Zr2Ti2As4Te3Se (C2)

Zr2Ti2As4Te3Se was derived from ZrTiAs2Te2 (Imm2) by replacing 25% of the Te by Se in an ordered pattern.

Method
Structure relaxed by r2SCAN in the program VASP. Also run on that structure: N12 (VASP). Relaxed separately: PBEsol (GPAW) and the machine-learned potential PET-OMAD-S.

Computing times, on virtual CPUs of a shared Intel Xeon server
Method | k-points | One run
r2SCAN (VASP) | 6×6×6 | not given
r2SCAN (GPAW) | 6×6×6 | 11 min on 8 CPUs
PBEsol (GPAW) | 6×6×6 | 3.2 min on 8 CPUs
N12 (VASP) | 6×6×6 | not given
PET-OMAD-S | n/a | under 1 s on 1 CPU
One run is the wall time to compute the 12-atom cell from scratch, at fixed geometry with those k-points, plus any analysis of its bands, orbitals and charges, which differs between methods.

N12 is a nonseparable gradient functional of the Minnesota family, fitted to molecules and solids. The density of states is a broadened average over interpolated bands, and can be 20% or more from the value at the Fermi level itself.

Structure
Monoclinic, C2 (No. 5), with a = 6.446 Å, b = 13.098 Å, c = 6.448 Å, β = 111.1°
Ti 4c (0.244, 0.4891, 0.255)
As 4c (0.371, 0.3756, 0.628), 4c (0.128, 0.3739, 0.872)
Zr 4c (0.255, 0.2470, 0.254)
Se 2b (0, 0.5809, 1/2)
Te 2a (0, 0.0727, 0), 2b (0, 0.1542, 1/2), 2a (0, 0.6536, 0)

Stability
At 0 K, PET-OMAD-S finds no imaginary vibration in a supercell of 48 atoms. Its r2SCAN energy of mixing from ZrTiAs2Te2 and ZrTiAs2Se2 in the Imm2 structure is +17 meV/atom.

Properties
Property | r2SCAN | PBEsol | PET-OMAD-S | N12
Formation energy (eV/atom) | −0.924 | −0.889 | −0.857 | n/a
Volume per atom (Å³) | 21.16 | 20.30 | 20.53 | n/a
Bulk modulus (GPa) | n/a | n/a | 79 | n/a
Density of states within 0.4 eV of E_F (states/eV per atom) | 0.22 | 0.21 | n/a | 0.26

It has no band gap in r2SCAN.